Relaxed structures: Y4N3

In Y4N3, every Y atom was replaced by Sc, La or Lu. Each began in the structure of Y4N3, and the atoms and the lattice relaxed within its symmetry.

Y4N3 (I4/mmm), relaxed in LDA (Quantum ESPRESSO):
{"group": "I4/mmm", "cell": {"a": 4.831, "c": 9.656}, "sites": [["N", "2a", 0, 0, 0], ["N", "4d", 0, 0.5, 0.25], ["Y", "4c", 0, 0.5, 0], ["Y", "4e", 0, 0, 0.24]]}

Y4N3 (I4/mmm), relaxed in vdW-DF2 (VASP):
{"group": "I4/mmm", "cell": {"a": 5.003, "c": 9.999}, "sites": [["N", "2a", 0, 0, 0], ["N", "4d", 0, 0.5, 0.25], ["Y", "4c", 0, 0.5, 0], ["Y", "4e", 0, 0, 0.2394]]}

Y4N3 (I4/mmm), relaxed in r2SCAN+SOC (our DFT code):
{"group": "I4/mmm", "cell": {"a": 4.917, "c": 9.832}, "sites": [["N", "2a", 0, 0, 0], ["N", "4d", 0, 0.5, 0.25], ["Y", "4c", 0, 0.5, 0], ["Y", "4e", 0, 0, 0.2391]]}

Y4N3 (I4/mmm), relaxed in HSE06 (our DFT code):
{"group": "I4/mmm", "cell": {"a": 4.905, "c": 9.798}, "sites": [["N", "2a", 0, 0, 0], ["N", "4d", 0, 0.5, 0.25], ["Y", "4c", 0, 0.5, 0], ["Y", "4e", 0, 0, 0.2392]]}

Sc4N3 (I4/mmm), relaxed in PBEsol (our DFT code):
{"group": "I4/mmm", "cell": {"a": 4.478, "c": 8.962}, "sites": [["N", "2a", 0, 0, 0], ["N", "4d", 0, 0.5, 0.25], ["Sc", "4c", 0, 0.5, 0], ["Sc", "4e", 0, 0, 0.2391]]}

Sc4N3 (I4/mmm), relaxed in r2SCAN+SOC (our DFT code):
{"group": "I4/mmm", "cell": {"a": 4.51, "c": 9.034}, "sites": [["N", "2a", 0, 0, 0], ["N", "4d", 0, 0.5, 0.25], ["Sc", "4c", 0, 0.5, 0], ["Sc", "4e", 0, 0, 0.2385]]}

Sc4N3 (I4/mmm), relaxed in HSE06 (our DFT code):
{"group": "I4/mmm", "cell": {"a": 4.501, "c": 9.005}, "sites": [["N", "2a", 0, 0, 0], ["N", "4d", 0, 0.5, 0.25], ["Sc", "4c", 0, 0.5, 0], ["Sc", "4e", 0, 0, 0.2387]]}

La4N3 (I4/mmm), relaxed in PBEsol (our DFT code):
{"group": "I4/mmm", "cell": {"a": 5.25, "c": 10.329}, "sites": [["La", "4c", 0, 0.5, 0], ["La", "4e", 0, 0, 0.2424], ["N", "2a", 0, 0, 0], ["N", "4d", 0, 0.5, 0.25]]}

La4N3 (I4/mmm), relaxed in LDA (Quantum ESPRESSO):
{"group": "I4/mmm", "cell": {"a": 5.214, "c": 10.26}, "sites": [["La", "4c", 0, 0.5, 0], ["La", "4e", 0, 0, 0.2428], ["N", "2a", 0, 0, 0], ["N", "4d", 0, 0.5, 0.25]]}

La4N3 (I4/mmm), relaxed in r2SCAN+SOC (our DFT code):
{"group": "I4/mmm", "cell": {"a": 5.313, "c": 10.463}, "sites": [["La", "4c", 0, 0.5, 0], ["La", "4e", 0, 0, 0.2411], ["N", "2a", 0, 0, 0], ["N", "4d", 0, 0.5, 0.25]]}

La4N3 (I4/mmm), relaxed in HSE06 (our DFT code):
{"group": "I4/mmm", "cell": {"a": 5.299, "c": 10.463}, "sites": [["La", "4c", 0, 0.5, 0], ["La", "4e", 0, 0, 0.2403], ["N", "2a", 0, 0, 0], ["N", "4d", 0, 0.5, 0.25]]}

Lu4N3 (I4/mmm), relaxed in PBEsol (our DFT code):
{"group": "I4/mmm", "cell": {"a": 4.713, "c": 9.425}, "sites": [["Lu", "4c", 0, 0.5, 0], ["Lu", "4e", 0, 0, 0.2405], ["N", "2a", 0, 0, 0], ["N", "4d", 0, 0.5, 0.25]]}

Lu4N3 (I4/mmm), relaxed in vdW-DF2 (VASP):
{"group": "I4/mmm", "cell": {"a": 4.861, "c": 9.719}, "sites": [["Lu", "4c", 0, 0.5, 0], ["Lu", "4e", 0, 0, 0.2402], ["N", "2a", 0, 0, 0], ["N", "4d", 0, 0.5, 0.25]]}

Lu4N3 (I4/mmm), relaxed in r2SCAN+SOC (our DFT code):
{"group": "I4/mmm", "cell": {"a": 4.74, "c": 9.487}, "sites": [["Lu", "4c", 0, 0.5, 0], ["Lu", "4e", 0, 0, 0.2398], ["N", "2a", 0, 0, 0], ["N", "4d", 0, 0.5, 0.25]]}

Lu4N3 (I4/mmm), relaxed in HSE06 (our DFT code):
{"group": "I4/mmm", "cell": {"a": 4.769, "c": 9.534}, "sites": [["Lu", "4c", 0, 0.5, 0], ["Lu", "4e", 0, 0, 0.2398], ["N", "2a", 0, 0, 0], ["N", "4d", 0, 0.5, 0.25]]}

Lu4N3 (I4/mmm), held on the lattice of Y4N3, relaxed in r2SCAN (our DFT code):
{"group": "I4/mmm", "cell": {"a": 4.917, "c": 9.833}, "sites": [["Lu", "4c", 0, 0.5, 0], ["Lu", "4e", 0, 0, 0.2359], ["N", "2a", 0, 0, 0], ["N", "4d", 0, 0.5, 0.25]]}

Lu4N3 (I4/mmm), held on the lattice of Y4N3, relaxed in PBEsol (our DFT code):
{"group": "I4/mmm", "cell": {"a": 4.872, "c": 9.737}, "sites": [["Lu", "4c", 0, 0.5, 0], ["Lu", "4e", 0, 0, 0.2368], ["N", "2a", 0, 0, 0], ["N", "4d", 0, 0.5, 0.25]]}

Lu4N3 (I4/mmm), held on the lattice of Y4N3, relaxed in r2SCAN+SOC (our DFT code):
{"group": "I4/mmm", "cell": {"a": 4.917, "c": 9.832}, "sites": [["Lu", "4c", 0, 0.5, 0], ["Lu", "4e", 0, 0, 0.2358], ["N", "2a", 0, 0, 0], ["N", "4d", 0, 0.5, 0.25]]}

Lu4N3 (I4/mmm), held on the lattice of Y4N3, relaxed in HSE06 (our DFT code):
{"group": "I4/mmm", "cell": {"a": 4.905, "c": 9.798}, "sites": [["Lu", "4c", 0, 0.5, 0], ["Lu", "4e", 0, 0, 0.2367], ["N", "2a", 0, 0, 0], ["N", "4d", 0, 0.5, 0.25]]}
